Relaxed structures: Sc3Zn9Al2

In Sc3Zn9Al2, one Sc atom in 6 (12-fold site) was replaced by Zr, Nb or Lu. All runs used one cell of 28 atoms, in which the atoms and the lattice relaxed.

Sc3Zn9Al2 (C2/m), relaxed in HSE06:
{"group": "C2/m", "cell": {"a": 12.835, "b": 9.298, "c": 4.156, "beta": 108.85}, "sites": [["Al", "4h", 0, 0.3172, 0.5], ["Sc", "2a", 0, 0, 0], ["Sc", "4i", 0.2078, 0.5, 0.7078], ["Zn", "2b", 0, 0.5, 0], ["Zn", "8j", 0.143, 0.2799, 0.1428], ["Zn", "8j", 0.1554, 0.1312, 0.6552]]}

Zr substituting for Sc (12-fold site) in Sc3Zn9Al2 (C2/m), 1 in 6, relaxed in r2SCAN:
{"group": "C2/m", "cell": {"a": 12.757, "b": 9.199, "c": 8.163, "beta": 108.68}, "sites": [["Al", "8j", 0.0001, 0.3065, 0.7523], ["Sc", "2c", 0, 0, 0.5], ["Sc", "4i", 0.2026, 0.5, 0.351], ["Sc", "4i", 0.2036, 0.5, 0.852], ["Zn", "2b", 0, 0.5, 0], ["Zn", "2d", 0, 0.5, 0.5], ["Zn", "8j", 0.1413, 0.2784, 0.0708], ["Zn", "8j", 0.1419, 0.2798, 0.5707], ["Zn", "8j", 0.158, 0.1299, 0.3288], ["Zn", "8j", 0.1592, 0.1305, 0.8297], ["Zr", "2a", 0, 0, 0]]}

Zr substituting for Sc (12-fold site) in Sc3Zn9Al2 (C2/m), 1 in 6, relaxed in PBEsol:
{"group": "C2/m", "cell": {"a": 12.677, "b": 9.149, "c": 8.119, "beta": 108.7}, "sites": [["Al", "8j", 0.0001, 0.3081, 0.7522], ["Sc", "2c", 0, 0, 0.5], ["Sc", "4i", 0.2035, 0.5, 0.3514], ["Sc", "4i", 0.2045, 0.5, 0.8526], ["Zn", "2b", 0, 0.5, 0], ["Zn", "2d", 0, 0.5, 0.5], ["Zn", "8j", 0.1423, 0.2788, 0.0713], ["Zn", "8j", 0.1428, 0.2803, 0.5712], ["Zn", "8j", 0.1573, 0.1297, 0.3284], ["Zn", "8j", 0.1584, 0.1303, 0.8293], ["Zr", "2a", 0, 0, 0]]}

Zr substituting for Sc (12-fold site) in Sc3Zn9Al2 (C2/m), 1 in 6, relaxed in HSE06:
{"group": "C2/m", "cell": {"a": 12.791, "b": 9.381, "c": 8.241, "beta": 108.81}, "sites": [["Al", "8j", 0.0002, 0.311, 0.7526], ["Sc", "2c", 0, 0, 0.5], ["Sc", "4i", 0.2042, 0.5, 0.3522], ["Sc", "4i", 0.2051, 0.5, 0.8524], ["Zn", "2b", 0, 0.5, 0], ["Zn", "2d", 0, 0.5, 0.5], ["Zn", "8j", 0.143, 0.2785, 0.0717], ["Zn", "8j", 0.144, 0.2796, 0.5716], ["Zn", "8j", 0.1543, 0.1287, 0.3265], ["Zn", "8j", 0.1558, 0.1294, 0.8284], ["Zr", "2a", 0, 0, 0]]}

Nb substituting for Sc (12-fold site) in Sc3Zn9Al2 (C2/m), 1 in 6, relaxed in r2SCAN:
{"group": "C2/m", "cell": {"a": 12.64, "b": 9.217, "c": 8.124, "beta": 108.77}, "sites": [["Al", "8j", 0.0004, 0.3079, 0.7525], ["Nb", "2a", 0, 0, 0], ["Sc", "2c", 0, 0, 0.5], ["Sc", "4i", 0.2031, 0.5, 0.3524], ["Sc", "4i", 0.2055, 0.5, 0.8519], ["Zn", "2b", 0, 0.5, 0], ["Zn", "2d", 0, 0.5, 0.5], ["Zn", "8j", 0.1399, 0.2777, 0.07], ["Zn", "8j", 0.1439, 0.2787, 0.5715], ["Zn", "8j", 0.1545, 0.1283, 0.3249], ["Zn", "8j", 0.1572, 0.1294, 0.8303]]}

Nb substituting for Sc (12-fold site) in Sc3Zn9Al2 (C2/m), 1 in 6, relaxed in PBEsol:
{"group": "C2/m", "cell": {"a": 12.531, "b": 9.204, "c": 8.073, "beta": 108.8}, "sites": [["Al", "8j", 0.0005, 0.3111, 0.7521], ["Nb", "2a", 0, 0, 0], ["Sc", "2c", 0, 0, 0.5], ["Sc", "4i", 0.2045, 0.5, 0.3531], ["Sc", "4i", 0.2069, 0.5, 0.8526], ["Zn", "2b", 0, 0.5, 0], ["Zn", "2d", 0, 0.5, 0.5], ["Zn", "8j", 0.1419, 0.2788, 0.071], ["Zn", "8j", 0.1457, 0.279, 0.5724], ["Zn", "8j", 0.1525, 0.1278, 0.3236], ["Zn", "8j", 0.1551, 0.1287, 0.8297]]}

Nb substituting for Sc (12-fold site) in Sc3Zn9Al2 (C2/m), 1 in 6, relaxed in HSE06:
{"group": "C2/m", "cell": {"a": 12.616, "b": 9.442, "c": 8.199, "beta": 108.99}, "sites": [["Al", "8j", 0.0005, 0.3155, 0.7527], ["Nb", "2a", 0, 0, 0], ["Sc", "2c", 0, 0, 0.5], ["Sc", "4i", 0.2061, 0.5, 0.3548], ["Sc", "4i", 0.209, 0.5, 0.8528], ["Zn", "2b", 0, 0.5, 0], ["Zn", "2d", 0, 0.5, 0.5], ["Zn", "8j", 0.1427, 0.2792, 0.0714], ["Zn", "8j", 0.1474, 0.278, 0.573], ["Zn", "8j", 0.1482, 0.1269, 0.3203], ["Zn", "8j", 0.1512, 0.1278, 0.8285]]}

Lu substituting for Sc (12-fold site) in Sc3Zn9Al2 (C2/m), 1 in 6, relaxed in r2SCAN:
{"group": "C2/m", "cell": {"a": 12.85, "b": 9.154, "c": 8.221, "beta": 108.72}, "sites": [["Al", "8j", 0.0002, 0.3098, 0.2495], ["Lu", "2a", 0, 0, 0], ["Sc", "2c", 0, 0, 0.5], ["Sc", "4i", 0.2045, 0.5, 0.8527], ["Sc", "4i", 0.2048, 0.5, 0.3519], ["Zn", "2b", 0, 0.5, 0], ["Zn", "2d", 0, 0.5, 0.5], ["Zn", "8j", 0.1404, 0.2804, 0.5703], ["Zn", "8j", 0.1426, 0.2805, 0.0714], ["Zn", "8j", 0.1594, 0.1321, 0.8286], ["Zn", "8j", 0.1605, 0.1325, 0.3314]]}

Lu substituting for Sc (12-fold site) in Sc3Zn9Al2 (C2/m), 1 in 6, relaxed in PBEsol:
{"group": "C2/m", "cell": {"a": 12.782, "b": 9.092, "c": 8.184, "beta": 108.73}, "sites": [["Al", "8j", 0.0002, 0.311, 0.2496], ["Lu", "2a", 0, 0, 0], ["Sc", "2c", 0, 0, 0.5], ["Sc", "4i", 0.2051, 0.5, 0.8529], ["Sc", "4i", 0.2055, 0.5, 0.3523], ["Zn", "2b", 0, 0.5, 0], ["Zn", "2d", 0, 0.5, 0.5], ["Zn", "8j", 0.1411, 0.2809, 0.5706], ["Zn", "8j", 0.1432, 0.281, 0.0717], ["Zn", "8j", 0.1589, 0.132, 0.8284], ["Zn", "8j", 0.1601, 0.1323, 0.3312]]}

Lu substituting for Sc (12-fold site) in Sc3Zn9Al2 (C2/m), 1 in 6, relaxed in HSE06:
{"group": "C2/m", "cell": {"a": 12.937, "b": 9.302, "c": 8.319, "beta": 108.81}, "sites": [["Al", "8j", 0.0002, 0.3134, 0.2492], ["Lu", "2a", 0, 0, 0], ["Sc", "2c", 0, 0, 0.5], ["Sc", "4i", 0.2056, 0.5, 0.8535], ["Sc", "4i", 0.2061, 0.5, 0.3524], ["Zn", "2b", 0, 0.5, 0], ["Zn", "2d", 0, 0.5, 0.5], ["Zn", "8j", 0.1411, 0.2808, 0.5707], ["Zn", "8j", 0.144, 0.2806, 0.072], ["Zn", "8j", 0.1574, 0.1317, 0.8273], ["Zn", "8j", 0.1589, 0.1321, 0.331]]}
